Au2InPd7Sn2 (Cm)

This crystal was modelled from AuAg4Sn (Amm2) by replacing 87.5% of the Ag by Pd in an ordered pattern, then replacing Ag by In.

Method
The geometry is from r2SCAN (our DFT code, 500 eV cutoff) under symmetry constraints. Single-point runs followed with the hybrid HSE06 (our DFT code) and the hybrid HSE03+SOC (our DFT code). Values from PBEsol (our DFT code) follow a separate relaxation.

Computing times, on virtual CPUs of a shared AMD EPYC server
Method | k-points | One run
r2SCAN (our DFT code) | 6×6×4 | 2.8 min on 1 CPU
r2SCAN (VASP) | 6×6×4 | not given
PBEsol (our DFT code) | 6×6×4 | 1.8 min on 1 CPU
SCAN+rVV10 (VASP) | 6×6×4 | not given
r2SCAN+rVV10 (VASP) | 6×6×4 | not given
HSE06 (our DFT code) | 6×6×4 | 2.9 min on 8 CPUs
HSE03+SOC (our DFT code) | 6×6×4 | 11 min on 16 CPUs
One run is the wall time to compute the 12-atom cell from scratch, at fixed geometry with those k-points, plus any analysis of its bands, orbitals and charges, which differs between methods.

HSE06 tends to make a metal's bands too wide and its moments too large, so a GGA is often nearer to measurement. HSE03+SOC tends to make a metal's bands too wide and its moments too large, so a GGA is often nearer to measurement. HSE03 is the screened hybrid HSE with about the range that was first printed for it, which is shorter than HSE06's. The density of states is a broadened average over interpolated bands, and can be 20% or more from the value at the Fermi level itself. The k-mesh alone can make changes of about 3% in the density of states, so its trend here is hardly resolved.

Structure
data_Au2InPd7Sn2
_symmetry_space_group_name_H-M 'Cm'
_symmetry_Int_Tables_number 8
_cell_length_a 6.018
_cell_length_b 9.142
_cell_length_c 7.457
_cell_angle_alpha 90
_cell_angle_beta 101.64
_cell_angle_gamma 90
loop_
_atom_site_label
_atom_site_fract_x
_atom_site_fract_y
_atom_site_fract_z
Pd1 0.2548 0.2451 0.0097
Pd2 0.0883 0.2391 0.3421
Pd3 0.7027 0 0.7783
Pd4 0.1876 0 0.7708
Pd5 0.8304 0 0.4175
In1 0.3735 0 0.4638
Sn1 0.5266 0 0.0877
Sn2 0.0206 0 0.1007
Au1 0.4206 0.2542 0.6764

Properties
Method | Formation energy (eV/atom) | Volume per atom (Å³) | Density of states within 0.4 eV of E_F (states/eV per atom)
r2SCAN | −0.345 | 16.74 | 0.40
HSE06 | n/a | n/a | 0.31
PBEsol | −0.355 | 16.32 | 0.43
HSE03+SOC | n/a | n/a | 0.34

It has no band gap in r2SCAN. It has none in HSE06 or HSE03+SOC either. The machine-learned potential SevenNet-0 has no result, as it relaxes the parent to another structure.